Crystal record: BaSrSb6 (P4/mmm)

This crystal was derived from BaSrBi6 (P4/mmm; itself made from BaBi3 by substitution) by replacing Bi by Sb.

Method
PBEsol: plane-wave DFT (VASP), gave the structure
MACE-MPA-0: machine-learned potential, relaxed for itself

Computing times, on virtual CPUs of a shared server
Method | k-points | One run
PBEsol (VASP) | 7×7×4 | 4.1 min on 1 CPU
r2SCAN (VASP) | 7×7×4 | 12 min on 1 CPU
MACE-MPA-0 | n/a | under 1 s on 1 CPU
One run is the wall time to compute the 8-atom cell from scratch, at fixed geometry with those k-points, plus any analysis of its bands, orbitals and charges, which differs between methods.

A machine-learned potential finds that this structure, once disturbed, distorts and gains at least 37 meV per atom. The density of states is a broadened average over interpolated bands, and can be 20% or more from the value at the Fermi level itself.

Structure
The crystal is tetragonal (P4/mmm). Its primitive cell in POSCAR format:
BaSrSb6
1.0
4.8258 0 0
0 0 -4.8258
0 9.9001 0
Sr Ba Sb
1 1 6
Direct
0 0 0.5
0 0 0
0.5 0.5 0
0 0.5 0.2557
0.5 0 0.2557
0.5 0.5 0.5
0 0.5 0.7443
0.5 0 0.7443

Properties
Property | Method and value
Formation energy (eV/atom) | PBEsol gives −0.452, MACE-MPA-0 gives −0.411
Volume per atom (Å³) | PBEsol gives 28.82, MACE-MPA-0 gives 30.55
Density of states within 0.4 eV of E_F (states/eV per atom) | PBEsol gives 0.59

It has no band gap in PBEsol, and the states at the Fermi level are mainly Sb p. With 10×10×5 k-points in place of 7×7×4, PBEsol gives a density of states within 0.4 eV of E_F of 0.54 states/eV per atom.

Stability
At 0 K, MACE-MPA-0 finds it unstable, with imaginary vibration at the zone centre (down to 40i cm⁻¹).